Relaxed structures: Ag3PS4

Films of Ag3PS4 with (100) faces were cut to different thicknesses. Each has the bulk's composition, and bare surfaces. The in-plane lattice was held at the bulk's, and all atoms relaxed.

Ag3PS4 (Pmn21), relaxed in PBEsol (VASP):
{"group": "Pmn2_1", "cell": {"a": 7.536, "b": 6.783, "c": 6.448}, "sites": [["Ag", "2a", 0, 0.3574, 0.8844], ["Ag", "4b", 0.229, 0.1933, 0.4275], ["P", "2a", 0, 0.6894, 0.4052], ["S", "2a", 0, 0.411, 0.2755], ["S", "2a", 0, 0.692, 0.7238], ["S", "4b", 0.2245, 0.8393, 0.3046]]}

The (100) surface of Ag3PS4 (Pmn21), 3.8 Å film, relaxed in PBEsol (VASP):
8
Lattice="6.7757 0 0 0 6.4544 0 0 0 16.435" pbc="T T F"
S 1.483 5.054 6.466
Ag 5.988 5.517 6.788
S 1.498 1.459 8.217
Ag 3.03 3.2 8.217
S 4.123 5.347 8.217
P 2.033 5.985 8.217
Ag 5.988 5.517 9.647
S 1.483 5.054 9.969

The (100) surface of Ag3PS4 (Pmn21), 7.5 Å film, relaxed in PBEsol (VASP):
16
Lattice="6.7757 0 0 0 6.4544 0 0 0 20.2008" pbc="T T F"
S 1.337 4.975 6.486
Ag 5.913 5.391 7.121
S 1.93 1.521 7.796
P 2.067 5.95 8.099
S 4.017 5.196 8.426
Ag 3.784 2.746 8.767
Ag 1.178 2.804 9.906
S 1.171 5.322 9.904
S 5.604 2.095 10.297
Ag 5.598 6.031 10.294
Ag 2.992 5.974 11.433
S 2.759 1.969 11.774
P 4.709 2.723 12.102
S 4.845 4.748 12.405
Ag 0.862 2.163 13.08
S 5.438 1.748 13.714

The (100) surface of Ag3PS4 (Pmn21), 11.3 Å film, relaxed in PBEsol (VASP):
24
Lattice="6.7757 0 0 0 6.4544 0 0 0 23.9666" pbc="T T F"
S 1.319 4.954 6.47
Ag 5.89 5.38 7.046
S 1.924 1.467 7.831
P 2.059 5.889 8.105
S 3.989 5.077 8.319
Ag 3.825 2.628 8.751
S 1.181 5.276 9.912
Ag 1.267 2.754 9.962
Ag 5.585 6.031 9.983
S 5.643 2.033 10.294
S 2.683 2.022 11.983
P 4.64 2.726 11.983
S 4.678 4.777 11.983
Ag 2.467 5.979 11.983
S 5.643 2.033 13.673
Ag 1.267 2.754 14.005
Ag 5.585 6.031 13.984
S 1.181 5.276 14.055
Ag 3.825 2.628 15.215
S 3.989 5.077 15.647
P 2.059 5.889 15.862
S 1.924 1.467 16.135
Ag 5.89 5.38 16.92
S 1.319 4.954 17.496
